Relaxed structures: CrB

Superlattices of CrB and MnB were built with (110) interfaces. Each has n planes of Cr and then n of Mn, and n was varied. Each stands free: its atoms and lattice relaxed, so the two kinds of layer share one in-plane lattice. The two pure crystals are given unstrained, in the same structure.

CrB (I41/amd), relaxed in PBEsol:
{"group": "I4_1/amd", "origin": 2, "cell": {"a": 2.893, "c": 15.539}, "sites": [["B", "8e", 0, 0.25, 0.2172], ["Cr", "8e", 0, 0.25, 0.0726]]}

MnCrB2 (I-4m2), 1 + 1 superlattice, spin-polarized, relaxed in PBEsol:
{"group": "I-4m2", "cell": {"a": 2.908, "c": 15.272}, "sites": [["B", "4e", 0, 0, 0.1617], ["B", "4f", 0, 0.5, 0.0944], ["Cr", "4f", 0, 0.5, 0.5521], ["Mn", "4e", 0, 0, 0.3037]]}

MnCrB2 (P2/c), 2 + 2 superlattice, spin-polarized, relaxed in PBEsol:
{"group": "P2/c", "cell": {"a": 4.076, "b": 4.08, "c": 7.955, "beta": 104.73}, "sites": [["B", "4g", 0.1607, 0.1224, 0.5694], ["B", "4g", 0.3431, 0.3731, 0.4345], ["Cr", "4g", 0.1944, 0.3776, 0.1451], ["Mn", "4g", 0.3023, 0.1264, 0.8596]]}

MnB (I41/amd), spin-polarized, relaxed in PBEsol:
{"group": "I4_1/amd", "origin": 2, "cell": {"a": 2.917, "c": 15.056}, "sites": [["B", "8e", 0, 0.25, 0.0346], ["Mn", "8e", 0, 0.25, 0.179]]}
